Relaxed structures: Rb2FeO4

In Rb2FeO4, the spins of the Fe atoms were started parallel, alternating in sign from one plane of Fe to the next, or absent. Indices refer to the conventional cell of the ordered crystal (Cmcm). The atoms, the lattice and the sizes of the moments relaxed in each state.

Rb2FeO4 (Cmcm), spins ferromagnetic, relaxed in PBEsol (VASP):
{"group": "Cmcm", "cell": {"a": 6.193, "b": 10.459, "c": 8.442}, "sites": [["Fe", "4c", 0, 0.1489, 0.25], ["O", "8f", 0, 0.2399, 0.0908], ["O", "8g", 0.2178, 0.0563, 0.25], ["Rb", "4b", 0, 0.5, 0], ["Rb", "4c", 0, 0.1895, 0.75]]}

Rb2FeO4 (Cmcm), spins ferromagnetic, relaxed in AM05 (SIESTA):
{"group": "Cmcm", "cell": {"a": 6.187, "b": 10.489, "c": 8.518}, "sites": [["Fe", "4c", 0, 0.1479, 0.25], ["O", "8f", 0, 0.2383, 0.0927], ["O", "8g", 0.2177, 0.0558, 0.25], ["Rb", "4b", 0, 0.5, 0], ["Rb", "4c", 0, 0.1892, 0.75]]}

Rb2FeO4 (started in Cmcm), spins alternating (001) planes, relaxed in PBEsol (VASP):
{"group": "Amm2", "cell": {"a": 8.457, "b": 6.196, "c": 10.436}, "sites": [["Fe", "2a", 0, 0, 0.852], ["Fe", "2b", 0.5, 0, 0.1482], ["O", "4c", 0.1588, 0, 0.7607], ["O", "4c", 0.3411, 0, 0.2394], ["O", "4d", 0, 0.2178, 0.9448], ["O", "4e", 0.5, 0.2178, 0.0554], ["Rb", "2a", 0, 0, 0.1904], ["Rb", "2b", 0.5, 0, 0.8094], ["Rb", "4c", 0.2501, 0, 0.4997]]}

Rb2FeO4 (Cmcm), spins alternating (001) planes, relaxed in AM05 (SIESTA):
{"group": "Cmcm", "cell": {"a": 6.186, "b": 10.489, "c": 8.512}, "sites": [["Fe", "4c", 0, 0.352, 0.25], ["O", "8f", 0, 0.2616, 0.0926], ["O", "8g", 0.2176, 0.4441, 0.25], ["Rb", "4a", 0, 0, 0], ["Rb", "4c", 0, 0.3108, 0.75]]}

Rb2FeO4 (Cmcm), no spin, relaxed in PBEsol (VASP):
{"group": "Cmcm", "cell": {"a": 6.173, "b": 10.493, "c": 8.38}, "sites": [["Fe", "4c", 0, 0.1512, 0.25], ["O", "8f", 0, 0.2416, 0.0894], ["O", "8g", 0.2183, 0.0589, 0.25], ["Rb", "4b", 0, 0.5, 0], ["Rb", "4c", 0, 0.1868, 0.75]]}

Rb2FeO4 (Cmcm), no spin, relaxed in AM05 (SIESTA):
{"group": "Cmcm", "cell": {"a": 6.17, "b": 10.513, "c": 8.461}, "sites": [["Fe", "4c", 0, 0.1499, 0.25], ["O", "8f", 0, 0.2397, 0.0914], ["O", "8g", 0.2181, 0.058, 0.25], ["Rb", "4b", 0, 0.5, 0], ["Rb", "4c", 0, 0.1872, 0.75]]}
